Trigonal Bi2Sb2STe5 from first principles

The starting structure is that of Bi2Te3 (R-3m), with 1/6 of the Te replaced by S and 1/2 of the Bi replaced by Sb in one ordered arrangement.

Method
HSE06+D3: hybrid DFT (VASP), gave the structure
r2SCAN+D3(BJ): meta-GGA DFT (VASP), relaxed for itself
PET-OMat-S+D3(BJ): machine-learned potential, relaxed for itself

Computing times, on virtual CPUs of a shared Intel Xeon server
Method | k-points | One run
HSE06+D3 (VASP) | 3×3×3 | 5.5 min on 16 CPUs
r2SCAN+D3(BJ) (VASP) | 7×7×7 | 3.3 min on 8 CPUs
rSCAN (VASP) | 7×7×7 | 20 min on 1 CPU
v2-sregTM (VASP) | 7×7×7 | 5.2 min on 2 CPUs
PBEsol0 (VASP) | 4×4×4 | 17 min on 16 CPUs
PET-OMat-S+D3(BJ) | n/a | under 1 s on 1 CPU
One run is the wall time to compute the 10-atom cell from scratch, at fixed geometry with those k-points, plus any analysis of its bands, orbitals and charges, which differs between methods. Semilocal runs correct the energies, forces and stresses of HSE06+D3 (VASP) for a coarse k-mesh, and a single run's time leaves them out.

Spin-orbit coupling is left out of the properties listed below, though the crystal holds Bi, Sb and Te. The formation energy's elemental references include the S8 molecule. HSE06+D3 (VASP): In tests on layered crystals, this functional mostly had a layer's own lattice within 1%, but put the layers 2 to 3% too far apart. The HSE06+D3 k-mesh is coarse, which can put its gap about 0.1 eV off.

Structure
{"space_group": "R3m (No. 160, hexagonal axes)", "abc_angstrom": [4.252, 4.252, 61.059], "angles": [90, 90, 120], "sites": [["S", "3a", 0, 0, 0.1096], ["Sb", "3a", 0, 0, 0.7015], ["Sb", "3a", 0, 0, 0.1971], ["Te", "3a", 0, 0, 0.6061], ["Te", "3a", 0, 0, 0.0022], ["Te", "3a", 0, 0, 0.8914], ["Te", "3a", 0, 0, 0.4978], ["Te", "3a", 0, 0, 0.3954], ["Bi", "3a", 0, 0, 0.7972], ["Bi", "3a", 0, 0, 0.3018]]}

Properties
Method | Band gap (eV) | Formation energy (eV/atom) | Volume per atom (Å³) | Bulk modulus (GPa)
HSE06+D3 | 0.76 | n/a | 31.87 | n/a
r2SCAN+D3(BJ) | 0.54 | −0.215 | 32.14 | n/a
PET-OMat-S+D3(BJ) | n/a | −0.202 | 31.42 | 34

In HSE06+D3 the gap is direct. The hybrid PBEsol0 in the program VASP disagrees on the band gap, giving 1.26 eV. Rev-vdW-DF2 in the program VASP disagrees on the band gap, giving 0.27 eV.

Stability
At 0 K, PET-OMat-S+D3(BJ) finds no imaginary vibration in a supercell of 40 atoms.